Ta2NbAl5 (I4/mmm)

Ta2NbAl5 was built from Ti2NbAl5 (I4/mmm) by replacing Ti by Ta.

We optimised the atoms and lattice with plane-wave r2SCAN in VASP, keeping the symmetry. We then ran the hybrid HSE06 (VASP) and RPA@r2SCAN (VASP) on the result. For comparison we relaxed it with PBEsol (VASP).

Computing times, on virtual CPUs of a shared Intel Xeon server
Method | k-points | One run
r2SCAN (VASP) | 9×9×9 | not given
PBEsol (VASP) | 9×9×9 | not given
TM (VASP) | 9×9×9 | not given
HSE06 (VASP) | 8×8×8 | not given
RPA@r2SCAN (VASP) | n/a | not given
PBEsol+DMFT (w2dynamics) | 10×10×10 | 10 min on 8 CPUs
One run is the wall time to compute the 8-atom cell from scratch, at fixed geometry with those k-points, plus any analysis of its bands, orbitals and charges, which differs between methods. HSE06 (VASP) takes its exact exchange from every second k-point along each axis. The RPA's time for a cell covers about twenty starts of its program, on the primitive cell and several k-meshes, which count as one run. DMFT's k-points and times are for primitive cells, which can have fewer atoms, and one run covers its bands and all the iterations of its loop.

The RPA's numerical error is about 5 meV per atom in a crystal with a clear gap and 15 in one without, or at times three times that, so it doesn't resolve smaller differences. HSE06 tends to make a metal's bands too wide and its moments too large, so a GGA is often nearer to measurement. The density of states is a broadened average over interpolated bands, and can be 20% or more from the value at the Fermi level itself.

Tetragonal, I4/mmm (No. 139), with a = 3.936 Å, c = 16.714 Å
Al 2b (0, 0, 1/2), 8g (0, 1/2, 0.1252)
Ta 4e (0, 0, 0.2493)
Nb 2a (0, 0, 0)

Formation energy (eV/atom): r2SCAN gives −0.347, PBEsol gives −0.295, RPA@r2SCAN gives −0.325
Volume per atom (Å³): r2SCAN gives 16.19, PBEsol gives 16.06
Bulk modulus (GPa): r2SCAN gives 149, PBEsol gives 147
Density of states at E_F (states/eV per atom): r2SCAN gives 0.34, HSE06 gives 0.27, PBEsol gives 0.34
Shear modulus (GPa): r2SCAN gives 76, PBEsol gives 74
Highest phonon at Γ (cm⁻¹): PBEsol gives 329

It has no band gap in r2SCAN, and the states at the Fermi level are mainly Ta d and Nb d. It has none in HSE06 either. Dynamical mean-field theory (PBEsol+DMFT in w2dynamics; U = 3 eV and J = 0.48 eV on Nb d) describes the paramagnet at 600 K. Such results depend on U and J. The paramagnet is a Fermi liquid. It has a mass enhancement of 1.0 and no large unscreened d moment.

At 0 K, PBEsol finds no imaginary vibration at the zone centre.